Relaxed structures: Ag3AsS4

In Ag3AsS4, one Ag atom in 12 (site 1 of 2) was replaced by Ga or Ge. All runs used one cell of 32 atoms, in which the atoms and the lattice relaxed.

Ag3AsS4 (Pmn21), relaxed in r2SCAN0:
{"group": "Pmn2_1", "cell": {"a": 7.847, "b": 6.982, "c": 6.628}, "sites": [["Ag", "2a", 0, 0.1467, 0.9888], ["Ag", "4b", 0.2353, 0.3103, 0.4547], ["As", "2a", 0, 0.814, 0.4733], ["S", "2a", 0, 0.1006, 0.5987], ["S", "2a", 0, 0.8127, 0.1473], ["S", "4b", 0.2262, 0.6626, 0.5767]]}

Ga substituting for Ag (site 1 of 2) in Ag3AsS4 (Pmn21), 1 in 12, relaxed in r2SCAN:
32
Lattice="-0.1158 6.8635 6.474 0.0462 -6.8119 6.4198 8.2116 -0.0664 6.4053" pbc="T T T"
S 0.205 -0.715 2.394
As 0.041 1.21 3.386
S 0.073 1.253 5.712
S 2.096 -2.042 6.022
S 4.302 0.944 5.98
S 1.749 4.665 6.063
Ga 0.133 -0.888 6.558
Ag 2.334 2.293 6.58
Ag 1.853 -4.596 6.683
As 4.107 -1.138 6.678
S 4.017 5.556 8.739
S 4.278 -1.332 8.862
S 0.058 -0.757 8.911
S 1.695 2.396 9.132
S 1.874 -4.463 9.217
S 6.345 2.073 9.323
Ag 6.208 4.564 9.467
Ag 6.595 -2.217 9.769
Ag 3.966 -5.911 9.854
Ag 2.061 -1.99 10.003
Ag 3.485 0.768 9.953
Ag 1.971 4.827 9.981
S 5.425 4.427 12.131
S 6.712 -2.213 12.271
S 3.783 0.946 12.419
Ag 7.6 5.307 12.813
As 3.878 -1.272 12.894
Ag 6.016 1.915 13.02
Ag 6.557 -4.516 13.235
S 6.233 2.191 15.528
As 8.102 1.288 16.196
S 8.114 0.951 18.334

Ga substituting for Ag (site 1 of 2) in Ag3AsS4 (Pmn21), 1 in 12, relaxed in PBEsol:
32
Lattice="-0.1194 6.7526 6.4179 0.051 -6.6926 6.3543 8.0709 -0.0674 6.3449" pbc="T T T"
S 0.187 -0.756 2.269
As 0.032 1.171 3.326
Ag 2.02 -1.978 3.444
S 0.033 1.254 5.682
S 2.006 -2.046 5.91
S 4.182 0.997 5.886
S 1.693 4.567 5.968
Ga 0.085 -0.885 6.519
Ag 1.875 -4.503 6.612
As 4.019 -1.108 6.598
Ag 2.198 2.225 6.582
S 3.96 5.478 8.697
S 4.253 -1.32 8.797
S 0.067 -0.806 8.87
S 1.893 -4.371 9.09
S 1.767 2.36 9.077
S 6.184 2.051 9.179
Ag 6.101 4.488 9.489
Ag 6.545 -2.193 9.706
Ag 3.894 -5.794 9.762
Ag 2.095 -1.96 9.887
Ag 3.544 0.763 9.857
S 8.102 -5.774 11.817
S 5.341 4.313 11.989
S 6.466 -2.163 12.158
S 3.772 0.984 12.291
Ag 7.462 5.235 12.618
As 3.834 -1.24 12.775
Ag 5.95 1.954 12.969
Ag 6.352 -4.46 13.067
S 6.099 2.167 15.417
As 7.998 1.262 16.071

Ga substituting for Ag (site 1 of 2) in Ag3AsS4 (Pmn21), 1 in 12, relaxed in r2SCAN+D3(BJ)-ATM:
32
Lattice="-0.1235 6.8259 6.4382 0.0634 -6.7627 6.3718 8.1583 -0.0757 6.3694" pbc="T T T"
S 0.228 -0.692 2.33
As 0.034 1.209 3.363
Ag 2.072 -1.998 3.491
S 0.083 1.265 5.682
S 4.287 0.935 5.924
S 2.065 -2.03 5.987
S 1.709 4.626 6.044
Ga 0.122 -0.868 6.522
Ag 1.853 -4.566 6.63
As 4.073 -1.136 6.634
Ag 2.345 2.274 6.56
S 4.002 5.51 8.684
S 4.277 -1.329 8.809
S 0.075 -0.746 8.863
S 1.698 2.401 9.091
S 1.872 -4.4 9.152
S 6.274 2.045 9.273
Ag 6.182 4.527 9.445
Ag 6.603 -2.203 9.69
Ag 3.919 -5.871 9.761
Ag 3.525 0.803 9.868
Ag 2.076 -1.946 9.953
S 5.337 4.36 12.032
S 6.647 -2.187 12.185
S 3.771 0.951 12.342
Ag 7.504 5.202 12.727
As 3.859 -1.266 12.799
Ag 5.998 1.901 12.964
Ag 6.529 -4.482 13.148
S 6.186 2.177 15.455
As 8.057 1.279 16.114
S 8.063 0.914 18.244

Ga substituting for Ag (site 1 of 2) in Ag3AsS4 (Pmn21), 1 in 12, relaxed in r2SCAN0:
32
Lattice="-0.0945 6.8923 6.4605 0.0307 -6.8402 6.4058 8.2524 -0.0439 6.3955" pbc="T T T"
S 0.178 -0.693 2.478
As 0.043 1.231 3.401
S 0.09 1.244 5.669
S 2.17 -2.017 6.036
S 4.315 0.914 5.98
S 1.788 4.711 6.07
Ga 0.182 -0.886 6.527
Ag 2.351 2.324 6.534
Ag 1.865 -4.629 6.677
As 4.132 -1.135 6.674
S 4.035 5.566 8.693
S 4.257 -1.32 8.83
S 0.069 -0.702 8.871
S 1.669 2.403 9.098
S 1.843 -4.5 9.224
S 6.419 2.116 9.336
Ag 6.255 4.639 9.393
Ag 3.999 -5.953 9.808
Ag 6.558 -2.197 9.793
Ag 3.491 0.807 9.926
Ag 2.022 -2.007 9.99
Ag 1.999 4.833 9.954
S 5.476 4.492 12.149
S 6.834 -2.221 12.288
S 3.79 0.908 12.395
Ag 7.661 5.423 12.813
As 3.885 -1.293 12.856
Ag 6.013 1.893 12.965
Ag 6.588 -4.551 13.211
S 6.307 2.22 15.482
As 8.147 1.32 16.139
S 8.181 0.986 18.253

Ge substituting for Ag (site 1 of 2) in Ag3AsS4 (Pmn21), 1 in 12, relaxed in r2SCAN:
32
Lattice="0 6.939 6.7631 0 -6.6101 6.4133 8.0584 0.1644 6.5882" pbc="T T T"
S 0 -0.794 2.627
As 0 1.168 3.579
S 0 -4.592 5.592
S 0 0.929 5.812
S 2.478 -2.163 5.974
S 4.035 1.082 5.995
Ge 0 -1.461 6.492
As 4.194 -0.98 6.702
Ag 1.92 2.374 6.831
Ag 0 6.556 6.838
Ag 2.082 -4.617 7.023
Ag 5.976 2.158 7.198
S 0 -0.8 8.648
S 4.091 -1.085 8.885
S 3.967 5.689 9.06
S 1.765 2.49 9.348
S 1.848 -4.371 9.49
S 6.21 2.404 9.665
Ag 4.245 -5.608 9.848
Ag 1.881 -1.79 9.995
Ag 3.814 1.167 10.023
Ag 6.125 -1.96 10.13
As 0 1.42 10.241
Ag 6.177 4.984 10.17
Ag 1.934 4.814 10.305
S 1.968 -1.709 12.533
S 5.58 -1.998 12.562
S 4.023 1.246 12.584
S 6.091 5.065 12.708
As 3.865 -0.815 13.291
Ag 6.138 2.539 13.419
S 6.294 2.654 15.936

Ge substituting for Ag (site 1 of 2) in Ag3AsS4 (Pmn21), 1 in 12, relaxed in PBEsol:
32
Lattice="0 6.765 6.6472 0 -6.4911 6.3513 7.9668 0.1369 6.4993" pbc="T T T"
S 0 -0.826 2.555
As 0 1.143 3.531
S 0 -4.428 5.539
S 0 0.895 5.771
S 2.445 -2.183 5.884
S 3.989 1.11 5.919
Ge 0 -1.526 6.377
As 4.156 -0.967 6.621
Ag 1.878 2.322 6.712
Ag 0 6.428 6.703
Ag 2.019 -4.553 6.957
Ag 5.948 2.075 7.105
S 0 -0.82 8.571
S 4.058 -1.107 8.82
S 3.908 5.521 8.968
S 1.769 2.377 9.188
S 1.887 -4.3 9.38
S 6.08 2.328 9.528
Ag 4.197 -5.527 9.775
Ag 1.883 -1.782 9.856
Ag 3.77 1.101 9.923
Ag 6.088 -1.965 10.002
Ag 6.083 4.846 10.004
As 0 1.276 10.074
Ag 1.879 4.663 10.15
S 1.893 -1.714 12.346
S 5.522 -2.046 12.383
S 3.978 1.247 12.418
S 6.074 4.914 12.494
As 3.811 -0.83 13.12
Ag 6.088 2.459 13.211
S 6.198 2.514 15.688

Ge substituting for Ag (site 1 of 2) in Ag3AsS4 (Pmn21), 1 in 12, relaxed in r2SCAN+D3(BJ)-ATM:
32
Lattice="0 6.8836 6.7434 0 -6.5579 6.395 7.9928 0.1629 6.5692" pbc="T T T"
S 0 -0.791 2.602
As 0 1.157 3.572
S 0 -4.501 5.561
S 0 0.897 5.796
S 2.467 -2.167 5.951
S 4.001 1.084 5.973
Ge 0 -1.486 6.467
As 4.164 -0.97 6.684
Ag 1.891 2.356 6.805
Ag 0 6.542 6.812
Ag 2.057 -4.597 7.023
Ag 5.935 2.124 7.197
S 0 -0.787 8.609
S 4.055 -1.09 8.861
S 3.938 5.631 9.035
S 1.756 2.458 9.312
S 1.841 -4.322 9.473
S 6.152 2.399 9.647
Ag 4.189 -5.558 9.813
Ag 1.856 -1.756 9.983
Ag 3.804 1.163 9.987
Ag 6.082 -1.95 10.106
As 0 1.39 10.215
Ag 6.137 4.965 10.157
Ag 1.911 4.771 10.28
S 5.526 -2.004 12.521
S 1.929 -1.692 12.502
S 3.992 1.247 12.542
S 6.064 5.029 12.676
As 3.829 -0.807 13.253
Ag 6.102 2.519 13.375
S 6.237 2.621 15.881
